Crystal record: LaLu3S4F4 (Imm2)

LaLu3S4F4 was modelled from LaSF (P63/mmc) by replacing 75% of the La by Lu in an ordered pattern.

Method
The geometry is from r2SCAN (our DFT code, 500 eV cutoff) under symmetry constraints. Single-point runs followed with the hybrid HSE06 (our DFT code). Values from PBEsol (our DFT code) follow a separate relaxation.

Computing times, on virtual CPUs of a shared AMD EPYC server
Method | k-points | One run
r2SCAN (our DFT code) | 6×6×6 | 2.3 min on 1 CPU
PBEsol (our DFT code) | 6×6×6 | 73 s on 1 CPU
r2SCAN+D4 (our DFT code) | 6×6×6 | 91 s on 1 CPU
r2SCAN-L (VASP) | 6×6×6 | not given
HSE06 (our DFT code) | 4×4×4 | 93 s on 2 CPUs
DD-RSH-CAM+SOC (our DFT code) | 4×4×4 | 6.6 min on 8 CPUs
One run is the wall time to compute the 12-atom cell from scratch, at fixed geometry with those k-points, plus any analysis of its bands, orbitals and charges, which differs between methods. One run of DD-RSH-CAM+SOC (our DFT code) leaves out the run for its permittivity.

The formation energy's elemental references include the S8 molecule.

Structure
The crystal is orthorhombic (Imm2). Its primitive cell in extended XYZ format, in Å:
12
Lattice="-1.9678 3.4084 0 -5.8949 -3.4034 0 3.9314 -0.0025 7.578" pbc="T T T"
F 0.103 2.332 5.684
F -2.098 -1.211 5.684
F -3.924 -2.266 1.813
F -1.961 1.14 1.976
S -0.052 -0.03 0.09
S -3.849 0.05 0.025
S 0.082 0.047 3.764
S -3.983 -0.028 3.699
Lu -5.898 -1.133 1.906
Lu -1.967 -1.135 1.883
Lu 1.927 1.113 5.684
La -1.97 1.135 5.684

Stability
At 0 K, r2SCAN finds no imaginary vibration at the zone centre. Its r2SCAN energy of mixing from LaSF and LuSF in the P63/mmc structure is +23 meV/atom.

Properties
Property | r2SCAN | HSE06 | PBEsol
Band gap (eV) | 2.66 | 3.26 | 2.02
Formation energy (eV/atom) | −3.207 | n/a | −2.908
Volume per atom (Å³) | 16.92 | n/a | 16.47
Mean static permittivity | 26.6 | n/a | 24.9
Bulk modulus (GPa) | n/a | n/a | 107

In r2SCAN the gap is direct in this ordered cell; the valence edge is mainly S p; the conduction edge is mainly Lu d and La d.